Relaxed structures: Mg4Ce2PtCu

Shear strain was applied to Mg4Ce2PtCu between [100] and [010]. The strain is the decrease of the right angle between them, in hundredths of a radian. Indices refer to the conventional cell of the ordered crystal (Amm2). Only the atoms relaxed in the strained cells.

Mg4Ce2PtCu (Amm2), +1.12% shear strain between [100] and [010], spin-polarized, relaxed in PBEsol:
{"group": "C2", "cell": {"a": 4.257, "b": 9.989, "c": 8.154, "beta": 90.64}, "sites": [["Ce", "2a", 0, 0, 0], ["Ce", "2b", 0, 0.8808, 0.5], ["Cu", "2b", 0, 0.1722, 0.5], ["Mg", "4c", 0.0003, 0.5881, 0.3055], ["Mg", "4c", 0.0005, 0.2889, 0.196], ["Pt", "2a", 0, 0.7102, 0]]}

Mg4Ce2PtCu (Amm2), +2.25% shear strain between [100] and [010], spin-polarized, relaxed in PBEsol:
{"group": "C2", "cell": {"a": 4.257, "b": 9.989, "c": 8.155, "beta": 91.29}, "sites": [["Ce", "2a", 0, 0.9999, 0], ["Ce", "2b", 0, 0.8809, 0.5], ["Cu", "2b", 0, 0.1723, 0.5], ["Mg", "4c", 0.0005, 0.5881, 0.3055], ["Mg", "4c", 0.001, 0.2889, 0.196], ["Pt", "2a", 0, 0.7101, 0]]}

Mg4Ce2PtCu (Amm2), +3.38% shear strain between [100] and [010], spin-polarized, relaxed in PBEsol:
{"group": "C2", "cell": {"a": 4.258, "b": 9.989, "c": 8.155, "beta": 91.94}, "sites": [["Ce", "2a", 0, 0.9998, 0], ["Ce", "2b", 0, 0.8809, 0.5], ["Cu", "2b", 0, 0.1725, 0.5], ["Mg", "4c", 0.0008, 0.5881, 0.3055], ["Mg", "4c", 0.0014, 0.2889, 0.196], ["Pt", "2a", 0, 0.71, 0]]}
